Mg2Co2Si3 (C2/m)

Mg2Co2Si3 was derived from Mg2Ni2Si3 (C2/m) by replacing Ni by Co.

How was it computed?
We optimised the atoms and lattice with plane-wave r2SCAN in VASP, keeping the symmetry. We then ran RPA@r2SCAN (VASP) on the result. For comparison we relaxed it with PBEsol (VASP) and the machine-learned potential PET-OMat-S.

Computing times, on virtual CPUs of a shared Intel Xeon server
Method | k-points | One run
r2SCAN (VASP) | 12×12×7 | 4 min on 8 CPUs
PBEsol (VASP) | 12×12×7 | 2.3 min on 2 CPUs
mBEEF (VASP) | 12×12×7 | 5.1 min on 6 CPUs
RPA@r2SCAN (VASP) | n/a | 2.5 h on 16 CPUs
PET-OMat-S | n/a | under 1 s on 1 CPU
One run is the wall time to compute the 7-atom cell from scratch, at fixed geometry with those k-points, plus any analysis of its bands, orbitals and charges, which differs between methods. The RPA's time for a cell covers about twenty starts of its program, on the primitive cell and several k-meshes, which count as one run.

The properties listed below are for a state with no moment on Co. The RPA's numerical error is about 5 meV per atom in a crystal with a clear gap and 15 in one without, or at times three times that, so it doesn't resolve smaller differences. Its formation energies count from magnetic elements whose own energies can be 0.1 to 0.2 eV per atom off. The density of states is a broadened average over interpolated bands, and can be 20% or more from the value at the Fermi level itself.

Where are the atoms?
The crystal is monoclinic (C2/m). Its primitive cell in extended XYZ format, in Å:
7
Lattice="4.5849 -1.8348 -0.0069 4.5849 1.8348 -0.0069 -2.8493 0 5.7085" pbc="T T T"
Mg 2.593 0 1.19
Mg 3.727 0 4.505
Si 0 0 0
Si -0.024 0 2.57
Si 6.344 0 3.124
Co 1.19 0 4.498
Co 5.131 0 1.197

What does the calculation predict?
Property | r2SCAN | PBEsol | RPA@r2SCAN | PET-OMat-S
Formation energy (eV/atom) | −0.323 | −0.453 | −0.275 | −0.375
Volume per atom (Å³) | 13.71 | 13.69 | n/a | 13.99
Bulk modulus (GPa) | n/a | n/a | n/a | 107
Density of states at E_F (states/eV per atom) | 0.29 | 0.32 | n/a | n/a

It has no band gap in r2SCAN, and the states at the Fermi level are mainly Co d.

What is known of its stability?
At 0 K, PET-OMat-S finds no imaginary vibration in a supercell of 56 atoms.